Relaxed structures: Y3Ti3Al2C2

Biaxial strain was applied to Y3Ti3Al2C2 in the (100) plane. Positive strain is tensile. Indices refer to the conventional cell of the ordered crystal (P4mm). The atoms and the rest of the lattice relaxed, so that the only stress is the imposed one.

Y3Ti3Al2C2 (P4mm), +1.5% biaxial strain in the (100) plane, relaxed in PBE:
{"group": "Pmm2", "cell": {"a": 4.496, "b": 4.604, "c": 9.261}, "sites": [["Al", "1a", 0, 0, 0.0228], ["Al", "1a", 0, 0, 0.4608], ["C", "1d", 0.5, 0.5, 0.2352], ["C", "1d", 0.5, 0.5, 0.7888], ["Ti", "1b", 0, 0.5, 0.2332], ["Ti", "1c", 0.5, 0, 0.2326], ["Ti", "1d", 0.5, 0.5, 0.0125], ["Y", "1b", 0, 0.5, 0.7596], ["Y", "1c", 0.5, 0, 0.7684], ["Y", "1d", 0.5, 0.5, 0.4863]]}

Y3Ti3Al2C2 (P4mm), +3% biaxial strain in the (100) plane, relaxed in PBE:
{"group": "Pmm2", "cell": {"a": 4.457, "b": 4.672, "c": 9.398}, "sites": [["Al", "1a", 0, 0, 0.024], ["Al", "1a", 0, 0, 0.4584], ["C", "1d", 0.5, 0.5, 0.2345], ["C", "1d", 0.5, 0.5, 0.7928], ["Ti", "1b", 0, 0.5, 0.2326], ["Ti", "1c", 0.5, 0, 0.2316], ["Ti", "1d", 0.5, 0.5, 0.0136], ["Y", "1b", 0, 0.5, 0.756], ["Y", "1c", 0.5, 0, 0.7732], ["Y", "1d", 0.5, 0.5, 0.4833]]}

Y3Ti3Al2C2 (P4mm), +4.5% biaxial strain in the (100) plane, relaxed in PBE:
{"group": "Pmm2", "cell": {"a": 4.415, "b": 4.74, "c": 9.535}, "sites": [["Al", "1a", 0, 0, 0.0261], ["Al", "1a", 0, 0, 0.4547], ["C", "1d", 0.5, 0.5, 0.2336], ["C", "1d", 0.5, 0.5, 0.7973], ["Ti", "1b", 0, 0.5, 0.2319], ["Ti", "1c", 0.5, 0, 0.2307], ["Ti", "1d", 0.5, 0.5, 0.0149], ["Y", "1b", 0, 0.5, 0.7521], ["Y", "1c", 0.5, 0, 0.7788], ["Y", "1d", 0.5, 0.5, 0.4799]]}

Y3Ti3Al2C2 (P4mm), +4.5% biaxial strain in the (100) plane, other dimensions held, relaxed in PBE:
{"group": "Pmm2", "cell": {"a": 4.536, "b": 4.74, "c": 9.535}, "sites": [["Al", "1a", 0, 0, 0.0247], ["Al", "1a", 0, 0, 0.4533], ["C", "1d", 0.5, 0.5, 0.2331], ["C", "1d", 0.5, 0.5, 0.7946], ["Ti", "1b", 0, 0.5, 0.2306], ["Ti", "1c", 0.5, 0, 0.23], ["Ti", "1d", 0.5, 0.5, 0.0146], ["Y", "1b", 0, 0.5, 0.7622], ["Y", "1c", 0.5, 0, 0.7763], ["Y", "1d", 0.5, 0.5, 0.4806]]}
